Relaxed structures: HfZr2TiN4

The Zr and Hf atoms of HfZr2TiN4 were arranged in different patterns on the sites that they share. All patterns used one cell of 16 atoms with 6 of these sites, and the atoms and the lattice relaxed.

HfZr2TiN4 (Fmmm), relaxed in PBEsol:
{"group": "Fmmm", "cell": {"a": 6.316, "b": 8.941, "c": 12.62}, "sites": [["Hf", "8i", 0, 0, 0.1229], ["N", "8d", 0.25, 0, 0.25], ["N", "8g", 0.2446, 0, 0], ["N", "16m", 0, 0.2476, 0.1195], ["Ti", "8e", 0.25, 0.25, 0], ["Zr", "8f", 0.25, 0.25, 0.25], ["Zr", "8i", 0, 0, 0.3779]]}

HfZr2TiN4 (C2), relaxed in r2SCAN:
{"group": "C2", "cell": {"a": 6.368, "b": 12.714, "c": 5.508, "beta": 125.26}, "sites": [["Hf", "2a", 0, 0.2502, 0], ["Hf", "2b", 0, 0.1219, 0.5], ["N", "4c", 0.2428, 0.2486, 0.4928], ["N", "4c", 0.2435, 0.1218, 0.9942], ["N", "4c", 0.2456, 0.3783, 0.9997], ["N", "4c", 0.2468, 0.0015, 0.5002], ["Ti", "2a", 0, 0.499, 0], ["Ti", "2a", 0, 0.9996, 0], ["Zr", "2a", 0, 0.7507, 0], ["Zr", "2b", 0, 0.3787, 0.5], ["Zr", "2b", 0, 0.6222, 0.5], ["Zr", "2b", 0, 0.8773, 0.5]]}

HfZr2TiN4 (Pmm2), relaxed in r2SCAN:
{"group": "Pmm2", "cell": {"a": 3.177, "b": 4.499, "c": 6.362}, "sites": [["Hf", "1d", 0.5, 0.5, 0.2554], ["N", "1b", 0, 0.5, 0.0063], ["N", "1b", 0, 0.5, 0.4938], ["N", "1c", 0.5, 0, 0.2598], ["N", "1c", 0.5, 0, 0.7391], ["Ti", "1a", 0, 0, 0.5033], ["Zr", "1a", 0, 0, 0.9975], ["Zr", "1d", 0.5, 0.5, 0.7448]]}
